FeCoP (P-62m)

FeCoP was modelled from MnNiP (P-62m) by replacing Ni by Co, then replacing Mn by Fe.

VASP relaxed the cell in PBEsol, with PBE PAW potentials (P, Fe, Co), a 500 eV cutoff, Gaussian smearing of 0.1 eV. That geometry also served for LDA (Quantum ESPRESSO). A copy was also relaxed with the machine-learned potential PET-OMat-S.

Computing times, on virtual CPUs of a shared server
Method | k-points | One run
PBEsol (VASP) | 7×7×10 | not given
LDA (Quantum ESPRESSO) | 7×7×10 | 3.9 min on 6 CPUs
PET-OMat-S | n/a | under 1 s on 1 CPU
One run is the wall time to compute the 9-atom cell from scratch, at fixed geometry with those k-points, plus any analysis of its bands, orbitals and charges, which differs between methods.

The density of states is a broadened average over interpolated bands, and can be 20% or more from the value at the Fermi level itself. The formation energy's elemental references include orthorhombic P. The spins were started parallel, and another order may lie lower. A review of the runs doubts the density of states, as the average over energy may be far from the value at the Fermi level itself, and can even change the other way.

The crystal is hexagonal (P-62m). Its primitive cell in extended XYZ format, in Å:
9
Lattice="5.6476 0 0 -2.8238 4.891 0 0 0 3.4225" pbc="T T T"
P 0 0 0
P 0 3.261 1.711
P 2.824 1.63 1.711
Fe 3.384 0 0
Fe -1.692 2.93 0
Fe 1.132 1.961 0
Co 1.454 0 1.711
Co -0.727 1.259 1.711
Co 2.097 3.632 1.711

At 0 K, PET-OMat-S finds no imaginary vibration in a supercell of 18 atoms.

Formation energy (eV/atom): PBEsol gives −0.644, PET-OMat-S gives −0.533
Spin moment per atom (μB): PBEsol gives 0.70, LDA gives 0.69
Volume per atom (Å³): PBEsol gives 10.50, PET-OMat-S gives 10.93
Bulk modulus (GPa): PET-OMat-S gives 214
Density of states within 0.4 eV of E_F (states/eV per atom): PBEsol gives 0.67, LDA gives 0.73

It has no band gap in PBEsol, and the states at the Fermi level are mainly Fe d and Co d.